Relaxed structures: HfN

In HfN, every Hf atom was replaced by Ti, Zr or Nb. Each began in the structure of HfN, and the atoms and the lattice relaxed within its symmetry.

HfN (P63/mmc), relaxed in RPBE (VASP):
{"group": "P6_3/mmc", "cell": {"a": 3.168, "c": 5.47}, "sites": [["Hf", "2c", "1/3", "2/3", 0.25], ["N", "2a", 0, 0, 0]]}

TiN (P63/mmc), relaxed in RPBE (VASP):
{"group": "P6_3/mmc", "cell": {"a": 2.962, "c": 5.161}, "sites": [["N", "2a", 0, 0, 0], ["Ti", "2c", "1/3", "2/3", 0.25]]}

ZrN (P63/mmc), relaxed in RPBE (VASP):
{"group": "P6_3/mmc", "cell": {"a": 3.21, "c": 5.525}, "sites": [["N", "2a", 0, 0, 0], ["Zr", "2c", "1/3", "2/3", 0.25]]}

TiN (P63/mmc), held on the lattice of HfN, relaxed in PBE (GPAW):
{"group": "P6_3/mmc", "cell": {"a": 3.16, "c": 5.455}, "sites": [["N", "2a", 0, 0, 0], ["Ti", "2c", "1/3", "2/3", 0.25]]}

TiN (P63/mmc), held on the lattice of HfN, relaxed in RPBE (VASP):
{"group": "P6_3/mmc", "cell": {"a": 3.168, "c": 5.47}, "sites": [["N", "2a", 0, 0, 0], ["Ti", "2c", "1/3", "2/3", 0.25]]}
